Tetragonal Rb2CaCoF6 from first principles

The starting structure is that of KCaF3 (P21/m), with the Ca on one of its sites replaced by Co, and K replaced by Rb.

VASP relaxed the atoms and the lattice in PBE+U, with PBE PAW potentials (F, Ca_pv, Co, Rb_sv), a 520 eV cutoff, Gaussian smearing of 0.05 eV, U = 3.32 eV on Co d and 4×3×4 k-points along the computed cell's own vectors. r2SCAN was run once at that geometry, with no U, from the same starting spins. The spins are collinear and spin–orbit coupling is left out, so no moment has an orbital part. An atom's moment is the part within a sphere round it, so the atoms' moments needn't add up to the cell's. In a test, such moments on V to Ni lay typically 0.2 to 0.4 μB from measured ordered moments. In a test, a search of spin orders like the one below ended with antiparallel spins for three in four known antiferromagnets, and with parallel ones for seven in eight ferromagnets.

Computing times, on virtual CPUs of a shared Intel Xeon server
Method | k-points | Work | Runs | Total CPU time
PBE+U (VASP) | 4×3×4 | 1 cell of 20 atoms, relaxed | 5 | 2.5 h
r2SCAN (VASP) | 4×3×4 | 1 cell of 20 atoms, fixed geometry | 1 | 93 min
A total includes any relaxation, mostly from another method's geometry, and further runs for band edges, spin states, other properties or references, whose cells and meshes can differ.

The PBE+U formation energy is against the pure elements, each relaxed by the same method but with no U on Co. It includes the fitted corrections of Wang et al. (2021) that the Materials Project uses: −0.462 eV for each F and −1.638 eV for each Co. In a test on known compounds, such values lay typically 0.05 eV per atom from measured enthalpies, and over 0.18 in one case of ten. It doesn't show whether the crystal is stable against other compounds.

The crystal is tetragonal (P4/mmm). Its 20-atom cell in extended XYZ format, in Å:
20
Lattice="6.0673 0 0.0208 0 8.8839 0 -0.0208 0 6.0673" pbc="T T T"
F 0 2.221 0
F 0 6.663 0
F 3.023 2.221 3.044
F 3.023 6.663 3.044
F 1.423 4.442 4.634
F 4.624 4.442 1.454
F 4.624 0 1.454
F 1.423 0 4.634
F 4.613 4.442 4.645
F 1.433 4.442 1.443
F 1.433 0 1.443
F 4.613 0 4.645
Ca 3.023 4.442 3.044
Ca 3.023 0 3.044
Co 0 4.442 0
Co 0 0 0
Rb -0.01 2.221 3.034
Rb -0.01 6.663 3.034
Rb 3.034 2.221 0.01
Rb 3.034 6.663 0.01

Spin moments in μB, in the same order of atoms:
PBE+U: 0.00 0.00 0.00 0.00 0.03 0.03 −0.03 −0.03 0.03 0.03 −0.03 −0.03 0.01 −0.01 2.78 −2.78 0.00 0.00 0.00 0.00
r2SCAN: 0.00 0.00 0.00 0.00 0.04 0.04 −0.04 −0.04 0.04 0.04 −0.04 −0.04 0.02 −0.02 2.75 −2.75 0.00 0.00 0.00 0.00

Net spin moment of the 20-atom cell: PBE+U gives 0.00 μB, r2SCAN gives 0.00 μB
Formation energy: PBE+U gives −3.186 eV/atom
Volume: PBE+U gives 16.35 Å³ per atom

In PBE+U the state given has antiparallel spins that cancel, and a gap at the computed k-points. Its spins started with sizes of 4 μB on Co. The crystal was first relaxed from a start with parallel spins, and one other pattern of signs was then tried at that geometry. That lay 12 meV per atom of Co below the first state, so it was relaxed in its turn and is the one given. The first had parallel spins, with a net moment of 6.00 μB for this cell. An order that wasn't tried may lie lower. The relaxation kept the symmetry of the atoms and their starting spins. Any distortions of under 0.02 Å were then averaged out. The crystal started in the space group P21/m and ended in P4/mmm. That change may belong to this one state at 0 K, and need not be seen in a sample.